Relaxed structures: Si6C5Ge

In Si6C5Ge, one Si atom in 24 (site 1 of 4) was replaced by Ga or In. All runs used one cell of 48 atoms, in which the atoms and the lattice relaxed.

Ga substituting for Si (site 1 of 4) in Si6C5Ge (Pmm2), 1 in 24, relaxed in r2SCAN:
48
Lattice="-6.2815 0.0015 -4.5791 6.2815 0.0015 -4.5791 0 -9.7897 0.0033" pbc="T T T"
Si -1.529 -0.008 -7.546
Si 1.57 -0.01 -7.532
C -1.552 -7.959 -6.888
C -1.557 -4.883 -6.912
C -1.559 -1.84 -6.857
C 1.57 -1.821 -6.857
C 1.57 -8.062 -6.781
C 1.57 -4.806 -6.833
Si -3.12 -7.816 -5.829
Si 0 -7.84 -5.795
Si 3.14 -7.84 -5.795
Si -3.123 -4.898 -5.773
Si 0.013 -4.88 -5.763
Si 3.128 -4.88 -5.763
Si -3.144 -1.959 -5.81
Si 0.002 -1.958 -5.789
Si 3.139 -1.958 -5.789
C -3.05 -6.393 -4.669
Ge -3.165 -9.781 -4.641
C 0.015 -6.393 -4.601
C 3.126 -6.393 -4.601
C -3.146 -3.387 -4.6
C -0.009 -3.385 -4.579
C 3.15 -3.385 -4.579
Ge -0.046 0 -4.606
Ge 3.187 0 -4.606
Ga -4.711 -6.454 -3.499
Si -1.57 -6.435 -3.518
Si 1.57 -6.435 -3.498
Si 4.71 -6.435 -3.518
Si -4.711 -3.353 -3.471
Si 1.57 -3.354 -3.485
Si -1.582 -3.349 -3.489
Si 4.723 -3.349 -3.489
Si 1.57 -9.783 -2.999
Si -1.611 -0.009 -2.967
C -1.589 -7.96 -2.309
C 1.57 -7.95 -2.296
C -1.584 -4.885 -2.333
C 1.57 -4.894 -2.317
C -1.582 -1.841 -2.278
C 1.57 -1.833 -2.298
Si -0.021 -7.818 -1.25
Si -0.018 -4.899 -1.194
Si 0.003 -1.96 -1.231
Ge 0.024 -9.782 -0.062
C -0.091 -6.395 -0.09
C 0.005 -3.388 -0.021

Ga substituting for Si (site 1 of 4) in Si6C5Ge (Pmm2), 1 in 24, relaxed in PBEsol:
48
Lattice="-6.2204 0.0022 -4.5821 6.2204 0.0022 -4.5821 0 -9.8195 0.0048" pbc="T T T"
Si -1.41 -0.007 -7.491
Si 1.555 -0.015 -7.41
C -1.528 -7.97 -6.904
C -1.54 -4.897 -6.919
C -1.537 -1.857 -6.872
C 1.555 -8.07 -6.766
C 1.555 -4.821 -6.845
C 1.555 -1.842 -6.846
Si -3.094 -7.817 -5.858
Si -0.011 -7.846 -5.78
Si 3.121 -7.846 -5.78
Si -3.094 -4.911 -5.782
Si 0.009 -4.894 -5.771
Si 3.101 -4.894 -5.771
Si -3.117 -1.986 -5.837
Si -0.005 -1.979 -5.776
Si 3.115 -1.979 -5.776
Ge -3.233 -9.808 -4.69
C -3.025 -6.41 -4.675
C 0.013 -6.397 -4.602
C 3.097 -6.397 -4.602
C -3.116 -3.398 -4.607
C -0.01 -3.409 -4.58
C 3.12 -3.409 -4.58
Ge -0.131 0.001 -4.601
Ge 3.241 0.001 -4.601
Ga -4.665 -6.472 -3.495
Si -1.556 -6.446 -3.518
Si 1.555 -6.44 -3.503
Si 4.666 -6.446 -3.518
Si -4.665 -3.366 -3.473
Si -1.568 -3.366 -3.491
Si 1.555 -3.377 -3.491
Si 4.678 -3.366 -3.491
Si 1.555 -9.812 -3.006
Si -1.7 -0.01 -2.909
C -1.582 -7.972 -2.322
C 1.555 -7.961 -2.328
C -1.57 -4.9 -2.337
C 1.555 -4.908 -2.319
C -1.574 -1.859 -2.29
C 1.555 -1.85 -2.331
Si -0.016 -7.819 -1.275
Si 0.007 -1.988 -1.255
Si -0.016 -4.913 -1.2
Ge 0.123 -9.81 -0.108
C -0.085 -6.412 -0.093
C 0.006 -3.4 -0.025

In substituting for Si (site 1 of 4) in Si6C5Ge (Pmm2), 1 in 24, relaxed in r2SCAN:
48
Lattice="-6.3095 0.0038 -4.6014 6.3095 0.0038 -4.6014 0 -9.8178 0.0083" pbc="T T T"
Si -1.505 -0.018 -7.583
Si 1.577 -0.035 -7.552
C -1.551 -4.882 -6.959
C -1.539 -7.989 -6.936
C -1.557 -1.843 -6.879
C 1.577 -1.819 -6.878
C 1.577 -4.729 -6.802
C 1.577 -8.194 -6.701
Si -3.113 -7.844 -5.887
Si -0.016 -7.882 -5.788
Si 3.17 -7.882 -5.788
Si -3.119 -4.895 -5.822
Si 0.01 -4.873 -5.773
Si 3.145 -4.873 -5.773
Si -3.161 -1.956 -5.842
Si 0.002 -1.96 -5.803
Si 3.153 -1.96 -5.803
C -2.965 -6.406 -4.768
Ge -3.199 -9.801 -4.663
C 0.029 -6.405 -4.622
C 3.125 -6.405 -4.622
C -3.164 -3.388 -4.624
C -0.017 -3.385 -4.584
C 3.172 -3.385 -4.584
Ge -0.076 -0.009 -4.603
Ge 3.231 -0.009 -4.603
In -4.732 -6.505 -3.512
Si -1.558 -6.448 -3.547
Si 1.577 -6.447 -3.515
Si 4.713 -6.448 -3.547
Si 1.577 -3.358 -3.496
Si -4.732 -3.341 -3.479
Si -1.599 -3.347 -3.504
Si 4.754 -3.347 -3.504
Si 1.577 -9.807 -3.026
Si -1.649 -0.021 -2.981
C -1.604 -4.886 -2.358
C -1.616 -7.993 -2.334
C 1.577 -7.968 -2.31
C 1.577 -4.904 -2.328
C -1.598 -1.846 -2.278
C 1.577 -1.834 -2.313
Si -0.042 -7.848 -1.286
Si -0.036 -4.899 -1.221
Si 0.006 -1.96 -1.24
C -0.189 -6.409 -0.166
Ge 0.044 -9.805 -0.062
C 0.009 -3.392 -0.023

In substituting for Si (site 1 of 4) in Si6C5Ge (Pmm2), 1 in 24, relaxed in PBEsol:
48
Lattice="-6.2456 0.0047 -4.6036 6.2456 0.0047 -4.6036 0 -9.8482 0.0102" pbc="T T T"
Si -1.374 -0.016 -7.522
Si 1.561 -0.045 -7.428
C -1.514 -7.998 -6.952
C -1.533 -4.896 -6.965
C -1.535 -1.862 -6.893
C 1.561 -1.844 -6.861
C 1.561 -4.745 -6.814
C 1.561 -8.205 -6.671
Si -3.087 -7.844 -5.919
Si -3.133 -1.983 -5.87
Si -0.032 -7.888 -5.767
Si 3.155 -7.888 -5.767
Si -3.091 -4.907 -5.83
Si 0.004 -4.888 -5.781
Si 3.119 -4.888 -5.781
Si -0.007 -1.981 -5.789
Si 3.13 -1.981 -5.789
C -2.943 -6.423 -4.773
Ge -3.272 -9.828 -4.717
C 0.026 -6.408 -4.621
C 3.097 -6.408 -4.621
C -3.133 -3.398 -4.632
C -0.018 -3.409 -4.584
C 3.141 -3.409 -4.584
Ge -0.171 -0.008 -4.595
Ge 3.294 -0.008 -4.595
In -4.684 -6.532 -3.498
Si -1.545 -6.457 -3.545
Si 1.561 -6.451 -3.52
Si 4.668 -6.457 -3.545
Si -4.684 -3.355 -3.483
Si -1.584 -3.364 -3.506
Si 1.561 -3.381 -3.503
Si 4.707 -3.364 -3.506
Si 1.561 -9.836 -3.041
Si -1.749 -0.021 -2.919
C -1.59 -4.901 -2.361
C -1.609 -8.003 -2.348
C 1.561 -7.979 -2.345
C 1.561 -4.918 -2.33
C -1.588 -1.866 -2.289
C 1.561 -1.849 -2.347
Si -0.036 -7.849 -1.315
Si 0.01 -1.988 -1.266
Si -0.032 -4.912 -1.227
C -0.18 -6.427 -0.17
Ge 0.149 -9.832 -0.113
C 0.01 -3.403 -0.028
